Computed properties of Hf3S4Se2 (C2/m)

The starting structure is that of HfS2 (P-3m1), with 1/3 of the S replaced by Se in one ordered arrangement.

Structure relaxed by PBE+D3(BJ) in our DFT code. Also run on that structure: the hybrid HSE06@PBE (GPAW). Relaxed separately: the machine-learned potential PET-OMat-S+D3(BJ).

Computing times, on virtual CPUs of a shared Intel Xeon (Granite Rapids) server
Method | k-points | One run
PBE+D3(BJ) (our DFT code) | 7×7×3 | 2.4 min on 1 CPU
r2SCAN+D3(BJ) (our DFT code) | 7×7×3 | 2 min on 2 CPUs
HSE06@PBE (GPAW) | 4×4×2 | not given
PET-OMat-S+D3(BJ) | n/a | under 1 s on 1 CPU
One run is the wall time to compute the 9-atom cell from scratch, at fixed geometry with those k-points, plus any analysis of its bands, orbitals and charges, which differs between methods.

The formation energy's elemental references include the S8 molecule.

The crystal is monoclinic (C2/m). Its primitive cell in POSCAR format:
Hf3S4Se2
1.0
0 -3.6448 0
-6.6902 1.8224 -0.0731
2.3217 0 -8.31
S Se Hf
4 2 3
Direct
0.8076 0.6152 0.3584
0.8593 0.7187 0.9739
0.1407 0.2813 0.0261
0.1924 0.3848 0.6416
0.5358 0.0715 0.2966
0.4642 0.9285 0.7034
0.3313 0.6627 0.1655
0.6687 0.3373 0.8345
0 0 0.5

At 0 K, PBE+D3(BJ) finds no imaginary vibration at the zone centre.

Property | Method and value
Band gap (eV) | PBE+D3(BJ) gives 0.59, HSE06@PBE gives 1.43
Formation energy (eV/atom) | PBE+D3(BJ) gives −1.569, PET-OMat-S+D3(BJ) gives −1.583
Volume per atom (Å³) | PBE+D3(BJ) gives 22.58, PET-OMat-S+D3(BJ) gives 22.55
Bulk modulus (GPa) | PBE+D3(BJ) gives 38, PET-OMat-S+D3(BJ) gives 40

In PBE+D3(BJ) the gap is indirect; the valence edge is mainly Se p and S p; the conduction edge is mainly Hf d.

The measured band gap is 1.664 eV at 300 K (Lin et al., 2022; on samples of about this composition whose sites are disordered), while HSE06@PBE gives 1.43 eV.